Trigonal K4BeSb2 from first principles

K4BeSb2 was built from K4BeP2 (R-3m) by replacing P by Sb.

Structure relaxed by PBEsol in the program VASP. Also run on that structure: the hybrid HSE06@PBE (GPAW) and SCAN (VASP). Relaxed separately: the machine-learned potential PET-OMat-S.

Computing times, on virtual CPUs of a shared Intel Xeon server
Method | k-points | One run
PBEsol (VASP) | 5×5×5 | not given
SCAN (VASP) | 5×5×5 | not given
HSE06@PBE (GPAW) | 3×3×3 | 3.9 min on 4 CPUs
PET-OMat-S | n/a | under 1 s on 1 CPU
One run is the wall time to compute the 7-atom cell from scratch, at fixed geometry with those k-points, plus any analysis of its bands, orbitals and charges, which differs between methods.

The crystal is trigonal (R-3m). Its primitive cell in POSCAR format:
K4BeSb2
1.0
-5.8802 0 0
2.9401 -5.0924 0
2.9401 1.6975 9.2319
Be Sb K
1 2 4
Direct
0 0 0
0.8358 0.9179 0.7537
0.1642 0.0821 0.2463
0.2523 0.6261 0.8784
0.7477 0.3739 0.1216
0.5826 0.7913 0.3739
0.4174 0.2087 0.6261

Property | Method and value
Band gap (eV) | PBEsol gives 1.07, HSE06@PBE gives 1.68, SCAN gives 1.47
Formation energy (eV/atom) | PBEsol gives −0.324, PET-OMat-S gives −0.355
Volume per atom (Å³) | PBEsol gives 39.49, PET-OMat-S gives 41.30
Bulk modulus (GPa) | PBEsol gives 14, PET-OMat-S gives 13
Harmonic-mean electron mass (m_e) | PBEsol gives 0.250, SCAN gives 0.272
Shear modulus (GPa) | PBEsol gives 5, PET-OMat-S gives 4
Debye temperature from elasticity (K) | PBEsol gives 146, PET-OMat-S gives 133
Highest TO phonon at Γ (cm⁻¹) | PBEsol gives 712, PET-OMat-S gives 698

In PBEsol the gap is direct; the valence edge is mainly Sb p; the conduction edge is mainly Sb s and K s.

At 0 K, PBEsol finds no imaginary vibration at the zone centre.